Relaxed structures: InSiTe3

In InSiTe3, one Si atom in 6 was replaced by Cd or Pt. All runs used one cell of 30 atoms, in which the atoms and the lattice relaxed.

Cd substituting for Si in InSiTe3 (P-31m), 1 in 6, relaxed in rVV10 (our DFT code):
{"group": "R3m", "cell": {"a": 12.561, "c": 21.33}, "sites": [["Cd", "3a", 0, 0, 0.924], ["In", "18c", 0.0024, 0.3334, 0.0011], ["Si", "3a", 0, 0, 0.0494], ["Si", "3a", 0, 0, 0.2822], ["Si", "3a", 0, 0, 0.3919], ["Si", "3a", 0, 0, 0.6114], ["Si", "3a", 0, 0, 0.7212], ["Te", "9b", 0.0799, 0.5399, 0.5737], ["Te", "9b", 0.1086, 0.5543, 0.2429], ["Te", "9b", 0.1099, 0.5549, 0.9119], ["Te", "9b", 0.22, 0.11, 0.0902], ["Te", "9b", 0.2214, 0.4429, 0.0947], ["Te", "9b", 0.2215, 0.4431, 0.4245]]}

Cd substituting for Si in InSiTe3 (P-31m), 1 in 6, relaxed in r2SCAN+rVV10 (VASP):
{"group": "R3m", "cell": {"a": 12.415, "c": 21.295}, "sites": [["Cd", "3a", 0, 0, 0.9277], ["In", "18c", 0.0052, 0.338, 0.9991], ["Si", "3a", 0, 0, 0.0586], ["Si", "3a", 0, 0, 0.2821], ["Si", "3a", 0, 0, 0.3905], ["Si", "3a", 0, 0, 0.6129], ["Si", "3a", 0, 0, 0.7214], ["Te", "9b", 0.0823, 0.5411, 0.5778], ["Te", "9b", 0.1078, 0.5539, 0.2464], ["Te", "9b", 0.11, 0.555, 0.913], ["Te", "9b", 0.221, 0.4421, 0.4221], ["Te", "9b", 0.2212, 0.4424, 0.0911], ["Te", "9b", 0.2217, 0.4433, 0.7536]]}

Pt substituting for Si in InSiTe3 (P-31m), 1 in 6, relaxed in rVV10 (our DFT code):
{"group": "R3m", "cell": {"a": 12.477, "c": 21.389}, "sites": [["In", "18c", 0.0003, 0.333, 0.3365], ["Pt", "3a", 0, 0, 0.9271], ["Si", "3a", 0, 0, 0.0359], ["Si", "3a", 0, 0, 0.2808], ["Si", "3a", 0, 0, 0.3905], ["Si", "3a", 0, 0, 0.6124], ["Si", "3a", 0, 0, 0.7219], ["Te", "9b", 0.0926, 0.5463, 0.5762], ["Te", "9b", 0.1072, 0.5536, 0.2439], ["Te", "9b", 0.1091, 0.5546, 0.9105], ["Te", "9b", 0.2153, 0.1077, 0.087], ["Te", "9b", 0.2212, 0.4424, 0.4259], ["Te", "9b", 0.2213, 0.4426, 0.0939]]}

Pt substituting for Si in InSiTe3 (P-31m), 1 in 6, relaxed in r2SCAN+rVV10 (VASP):
{"group": "R3m", "cell": {"a": 12.264, "c": 21.587}, "sites": [["In", "18c", 0.0003, 0.3327, 0.3361], ["Pt", "3a", 0, 0, 0.9284], ["Si", "3a", 0, 0, 0.0338], ["Si", "3a", 0, 0, 0.2827], ["Si", "3a", 0, 0, 0.3897], ["Si", "3a", 0, 0, 0.6131], ["Si", "3a", 0, 0, 0.7201], ["Te", "9b", 0.0924, 0.5462, 0.5805], ["Te", "9b", 0.1062, 0.5531, 0.2465], ["Te", "9b", 0.1086, 0.5543, 0.9135], ["Te", "9b", 0.216, 0.108, 0.0837], ["Te", "9b", 0.2207, 0.4414, 0.0913], ["Te", "9b", 0.2209, 0.4417, 0.4229]]}
